Computed properties of PdAgS4 (P2/c)

The starting structure is a calculated one from the Alexandria database (agm002237507).

We optimised the atoms and lattice with plane-wave r2SCAN in our DFT code, keeping the symmetry. We then ran the hybrid HSE06 (our DFT code) on the result. For comparison we relaxed it with PBEsol (our DFT code) and the machine-learned potential MACE-MPA-0.

Computing times, on virtual CPUs of a shared AMD EPYC server
Method | k-points | One run
r2SCAN (our DFT code) | 5×8×5 | 1.7 min on 1 CPU
r2SCAN (VASP) | 5×8×5 | not given
PBEsol (our DFT code) | 5×8×5 | 70 s on 1 CPU
r2SCAN (our DFT code, second run) | 5×8×5 | 68 s on 1 CPU
HSE06 (our DFT code) | 5×8×5 | 76 s on 8 CPUs
HISS (our DFT code) | 5×8×5 | 63 s on 8 CPUs
MACE-MPA-0 | n/a | under 1 s on 1 CPU
One run is the wall time to compute the 12-atom cell from scratch, at fixed geometry with those k-points, plus any analysis of its bands, orbitals and charges, which differs between methods.

The formation energy's elemental references include the S8 molecule. HSE06 tends to make a metal's bands too wide and its moments too large, so a GGA is often nearer to measurement. The density of states is a broadened average over interpolated bands, and can be 20% or more from the value at the Fermi level itself.

The crystal is monoclinic (P2/c). Its primitive cell in POSCAR format:
PdAgS4
1.0
7.9006 0 -0.0332
0 4.0537 0
-4.2252 0 7.4992
S Pd Ag
8 2 2
Direct
0.2253 0.3984 0.2216
0.7747 0.6016 0.7784
0.7747 0.3984 0.2784
0.2253 0.6016 0.7216
0.2963 0.156 0.0521
0.7037 0.844 0.9479
0.7037 0.156 0.4479
0.2963 0.844 0.5521
0.5 0.5 0.5
0.5 0.5 0
0 0.0646 0.75
0 0.9354 0.25

Method | Formation energy (eV/atom) | Volume per atom (Å³) | Density of states within 0.4 eV of E_F (states/eV per atom) | Highest phonon at Γ (cm⁻¹)
r2SCAN | −0.158 | 19.97 | 0.51 | n/a
HSE06 | n/a | n/a | 0.46 | n/a
PBEsol | −0.143 | 18.58 | 0.50 | 437
MACE-MPA-0 | −0.107 | 21.01 | n/a | 427

It has no band gap in r2SCAN. It has none in HSE06 or HISS either.

At 0 K, PBEsol finds it unstable against strain.